Trigonal Mo3PtS7Te from first principles

This crystal was derived from Mo3SnS7Te (P3m1; itself made from MoS2 by substitution) by replacing Sn by Pt.

How was it computed?
We optimised the atoms and lattice with plane-wave r2SCAN+D3(BJ) in our DFT code, keeping the symmetry. For comparison we relaxed it with the hybrid HSE06+D3(BJ) (our DFT code).

Computing times, on virtual CPUs of a shared AMD EPYC server
Method | k-points | One run
r2SCAN+D3(BJ) (our DFT code) | 11×11×1 | 53 s on 1 CPU
r2SCAN+rVV10 (our DFT code) | 11×11×1 | 28 s on 1 CPU
SCAN+rVV10 (VASP) | 11×11×1 | not given
HISS (our DFT code) | 10×10×1 | 1.7 min on 4 CPUs
HSE06+D3(BJ) (our DFT code) | 10×10×1 | 81 s on 4 CPUs
PBEsol+DMFT (w2dynamics) | 12×12×2 | not given
One run is the wall time to compute the 12-atom cell from scratch, at fixed geometry with those k-points, plus any analysis of its bands, orbitals and charges, which differs between methods. DMFT's k-points and times are for primitive cells, which can have fewer atoms, and one run covers its bands and all the iterations of its loop.

r2SCAN+D3(BJ): This metal's phonons change too much with the k-mesh or smearing to give. The formation energy's elemental references include the S8 molecule. HSE06+D3(BJ) (our DFT code): In tests on layered crystals, this functional made a layer's own lattice about 1% too small, and put the layers about 3% too close. HSE06+D3(BJ) tends to make a metal's bands too wide and its moments too large, so a GGA is often nearer to measurement. The density of states is a broadened average over interpolated bands, and can be 20% or more from the value at the Fermi level itself.

What does the calculation predict?
Formation energy (eV/atom): r2SCAN+D3(BJ) gives −0.622, HSE06+D3(BJ) gives −0.616
Volume per atom (Å³): r2SCAN+D3(BJ) gives 19.10, HSE06+D3(BJ) gives 17.68
Bulk modulus (GPa): HSE06+D3(BJ) gives 65
Density of states within 0.4 eV of E_F (states/eV per atom): r2SCAN+D3(BJ) gives 0.25, HSE06+D3(BJ) gives 0.19

It has no band gap in r2SCAN+D3(BJ), and the states at the Fermi level are mainly S p and Pt d. It has none in HISS or HSE06+D3(BJ) either. Local-orbital LDA in the program SIESTA disagrees on the formation energy, giving −0.794 eV/atom. Dynamical mean-field theory (PBEsol+DMFT in w2dynamics; U = 3.2 eV and J = 0.53 eV on Mo d; a static U of 3 eV on S p and 2 eV on Te p) describes the paramagnet at 600 K. Such results depend on U and J, and some true Mott insulators stay metals. The paramagnet is a Fermi liquid. It has a mass enhancement of 1.0 and no large unscreened d moment.

What is known of its stability?
At 0 K, HSE06+D3(BJ) finds no imaginary vibration at the zone centre.

Where are the atoms?
The crystal is trigonal (P3m1). Its primitive cell in fractional coordinates:
a, b, c = 3.259, 3.259, 24.929 Å; α, β, γ = 90°, 90°, 120°
S 0.6667 0.3333 0.3058
S 0.3333 0.6667 0.1849
S 0.6667 0.3333 0.4271
S 0.3333 0.6667 0.0624
S 0.6667 0.3333 0.8176
S 0.3333 0.6667 0.6974
S 0.6667 0.3333 0.9399
Mo 0.6667 0.3333 0.1237
Mo 0.6667 0.3333 0.6377
Mo 0.3333 0.6667 0.8787
Pt 0.3333 0.6667 0.3647
Te 0.3333 0.6667 0.5601